Relaxed structures: RbScGeBr6

In RbScGeBr6, every Sc atom was replaced by Al, Ga or In. Each began in the structure of RbScGeBr6, and the atoms and the lattice relaxed within its symmetry.

RbScGeBr6 (P312), relaxed in LAK (VASP):
{"group": "P312", "cell": {"a": 7.208, "c": 7.194}, "sites": [["Br", "6l", 0.0172, 0.3831, 0.7189], ["Ge", "1f", "2/3", "1/3", 0.5], ["Rb", "1a", 0, 0, 0], ["Sc", "1d", "1/3", "2/3", 0.5]]}

RbScGeBr6 (P312), relaxed in MS0 (VASP):
{"group": "P312", "cell": {"a": 7.127, "c": 7.515}, "sites": [["Br", "6l", 0.0142, 0.3787, 0.7068], ["Ge", "1f", "2/3", "1/3", 0.5], ["Rb", "1a", 0, 0, 0], ["Sc", "1d", "1/3", "2/3", 0.5]]}

RbAlGeBr6 (P312), relaxed in PBEsol (our DFT code):
{"group": "P312", "cell": {"a": 6.883, "c": 7.552}, "sites": [["Al", "1d", "1/3", "2/3", 0.5], ["Br", "6l", 0.0307, 0.3805, 0.6948], ["Ge", "1f", "2/3", "1/3", 0.5], ["Rb", "1a", 0, 0, 0]]}

RbAlGeBr6 (P312), relaxed in LAK (VASP):
{"group": "P312", "cell": {"a": 7.042, "c": 7.301}, "sites": [["Al", "1d", "1/3", "2/3", 0.5], ["Br", "6l", 0.0351, 0.3857, 0.7036], ["Ge", "1f", "2/3", "1/3", 0.5], ["Rb", "1a", 0, 0, 0]]}

RbAlGeBr6 (P312), relaxed in MS0 (VASP):
{"group": "P312", "cell": {"a": 6.98, "c": 7.533}, "sites": [["Al", "1d", "1/3", "2/3", 0.5], ["Br", "6l", 0.0321, 0.3848, 0.6957], ["Ge", "1f", "2/3", "1/3", 0.5], ["Rb", "1a", 0, 0, 0]]}

RbGaGeBr6 (P312), relaxed in LAK (VASP):
{"group": "P312", "cell": {"a": 7.086, "c": 7.297}, "sites": [["Br", "6l", 0.0299, 0.3844, 0.708], ["Ga", "1d", "1/3", "2/3", 0.5], ["Ge", "1f", "2/3", "1/3", 0.5], ["Rb", "1a", 0, 0, 0]]}

RbGaGeBr6 (P312), relaxed in MS0 (VASP):
{"group": "P312", "cell": {"a": 7.021, "c": 7.567}, "sites": [["Br", "6l", 0.0276, 0.3829, 0.698], ["Ga", "1d", "1/3", "2/3", 0.5], ["Ge", "1f", "2/3", "1/3", 0.5], ["Rb", "1a", 0, 0, 0]]}

RbInGeBr6 (P312), relaxed in PBEsol (our DFT code):
{"group": "P312", "cell": {"a": 7.069, "c": 7.575}, "sites": [["Br", "6l", 0.0113, 0.3742, 0.7073], ["Ge", "1f", "2/3", "1/3", 0.5], ["In", "1d", "1/3", "2/3", 0.5], ["Rb", "1a", 0, 0, 0]]}

RbInGeBr6 (P312), relaxed in LAK (VASP) (doubtful: it relaxed to a cell whose proportions differ from the given one's by over 8%):
{"group": "P312", "cell": {"a": 7.274, "c": 7.198}, "sites": [["Br", "6l", 0.0144, 0.3819, 0.7224], ["Ge", "1f", "2/3", "1/3", 0.5], ["In", "1d", "1/3", "2/3", 0.5], ["Rb", "1a", 0, 0, 0]]}

RbInGeBr6 (P312), relaxed in MS0 (VASP):
{"group": "P312", "cell": {"a": 7.178, "c": 7.518}, "sites": [["Br", "6l", 0.0125, 0.3782, 0.7094], ["Ge", "1f", "2/3", "1/3", 0.5], ["In", "1d", "1/3", "2/3", 0.5], ["Rb", "1a", 0, 0, 0]]}

RbGaGeBr6 (P312), held on the lattice of RbScGeBr6, relaxed in r2SCAN (our DFT code):
{"group": "P312", "cell": {"a": 7.08, "c": 7.602}, "sites": [["Br", "6l", 0.0287, 0.3834, 0.696], ["Ga", "1d", "1/3", "2/3", 0.5], ["Ge", "1f", "2/3", "1/3", 0.5], ["Rb", "1a", 0, 0, 0]]}

RbGaGeBr6 (P312), held on the lattice of RbScGeBr6, relaxed in PBEsol (our DFT code):
{"group": "P312", "cell": {"a": 7.005, "c": 7.555}, "sites": [["Br", "6l", 0.0274, 0.3828, 0.6966], ["Ga", "1d", "1/3", "2/3", 0.5], ["Ge", "1f", "2/3", "1/3", 0.5], ["Rb", "1a", 0, 0, 0]]}

RbGaGeBr6 (P312), held on the lattice of RbScGeBr6, relaxed in LAK (VASP):
{"group": "P312", "cell": {"a": 7.209, "c": 7.193}, "sites": [["Br", "6l", 0.0309, 0.3892, 0.7099], ["Ga", "1d", "1/3", "2/3", 0.5], ["Ge", "1f", "2/3", "1/3", 0.5], ["Rb", "1a", 0, 0, 0]]}

RbGaGeBr6 (P312), held on the lattice of RbScGeBr6, relaxed in MS0 (VASP):
{"group": "P312", "cell": {"a": 7.126, "c": 7.518}, "sites": [["Br", "6l", 0.0282, 0.387, 0.6983], ["Ga", "1d", "1/3", "2/3", 0.5], ["Ge", "1f", "2/3", "1/3", 0.5], ["Rb", "1a", 0, 0, 0]]}
